Trigonal Ga4Al2N3P3 from first principles

The starting structure is that of GaN (P6_3mc), with 1/3 of the Ga replaced by Al and 1/2 of the N replaced by P in one ordered arrangement.

We optimised the atoms and lattice with plane-wave PBEsol in VASP, keeping the symmetry. For comparison we relaxed it with the machine-learned potential PET-OMat-S.

Computing times, on virtual CPUs of a shared server
Method | k-points | One run
PBEsol (VASP) | 8×8×2 | not given
r2SCAN (GPAW) | 8×8×2 | 16 min on 6 CPUs
PET-OMat-S | n/a | under 1 s on 1 CPU
One run is the wall time to compute the 12-atom cell from scratch, at fixed geometry with those k-points, plus any analysis of its bands, orbitals and charges, which differs between methods.

The formation energy's elemental references include orthorhombic P.

The crystal is trigonal (P3m1). Its primitive cell in POSCAR format:
Ga4Al2N3P3
1.0
3.4801 0 0
-1.74 3.0139 0
0 0 17.3097
N Al P Ga
3 2 3 4
Direct
0.6667 0.3333 0.114
0.6667 0.3333 0.4523
0 0 0.9776
0 0 0.4779
0.6667 0.3333 0.005
0 0 0.2815
0 0 0.6153
0.6667 0.3333 0.8066
0 0 0.1451
0.6667 0.3333 0.3383
0.6667 0.3333 0.6724
0 0 0.8641

Property | PBEsol | PET-OMat-S
Formation energy (eV/atom) | −0.478 | −0.446
Bulk modulus (GPa) | n/a | 106

At 0 K, PET-OMat-S finds no imaginary vibration in a supercell of 48 atoms.